Pt3Ni5Si8 (Pm)

The starting structure is that of NiSi (Pnma), with 3/8 of the Ni replaced by Pt in one ordered arrangement.

The geometry is from PBE (our DFT code, 420 eV cutoff) under symmetry constraints. Values from the machine-learned potential PET-OMat-S follow a separate relaxation.

Computing times, on virtual CPUs of a shared Intel Xeon (Granite Rapids) server
Method | k-points | One run
PBE (our DFT code) | 6×9×3 | 75 s on 4 CPUs
r2SCAN (VASP) | 6×9×3 | not given
PET-OMat-S | n/a | under 1 s on 1 CPU
One run is the wall time to compute the 16-atom cell from scratch, at fixed geometry with those k-points, plus any analysis of its bands, orbitals and charges, which differs between methods.

The density of states is a broadened average over interpolated bands, and can be 20% or more from the value at the Fermi level itself. The properties listed below are for a state with no moment on Ni. The k-mesh alone can make changes of about 3% in the density of states, so its trend here is hardly resolved.

The crystal is monoclinic, Pm (No. 6), with a = 5.334 Å, b = 3.468 Å, c = 11.641 Å, β = 90.1°. Its sites are Si 1b (0.829, 1/2, 0.2910), 1a (0.185, 0, 0.2072), 1b (0.300, 1/2, 0.4615), 1a (0.664, 0, 0.0333), 1b (0.824, 1/2, 0.7989), 1a (0.164, 0, 0.7160), 1b (0.326, 1/2, 0.9509), 1a (0.703, 0, 0.5442); Ni 1b (0.499, 1/2, 0.1509), 1a (0.008, 0, 0.4044), 1a (0.502, 0, 0.8462), 1a (0.002, 0, 0.9031), 1b (0.994, 1/2, 0.5978); Pt 1a (0.509, 0, 0.3470), 1b (0.996, 1/2, 0.0905), 1b (0.495, 1/2, 0.6573).

At 0 K, PET-OMat-S finds no imaginary vibration in a supercell of 64 atoms.

Property | Method and value
Formation energy (eV/atom) | PBE gives −0.561, PET-OMat-S gives −0.540
Bulk modulus (GPa) | PET-OMat-S gives 169
Density of states within 0.4 eV of E_F (states/eV per atom) | PBE gives 0.31